Relaxed structures: YAg2AlH8

In YAg2AlH8, every Al atom was replaced by Sc, Ga or In. Each began in the structure of YAg2AlH8, and the atoms and the lattice relaxed within its symmetry.

YAg2GaH8 (I-4), held on the lattice of YAg2AlH8, relaxed in PBEsol (GPAW) (doubtful):
{"group": "I-4", "cell": {"a": 4.782, "c": 10.316}, "sites": [["Ag", "2a", 0, 0, 0], ["Ag", "2c", 0, 0.5, 0.25], ["Ga", "2b", 0, 0, 0.5], ["H", "8g", 0.1342, 0.276, 0.5766], ["H", "8g", 0.1532, 0.7805, 0.155], ["Y", "2d", 0, 0.5, 0.75]]}
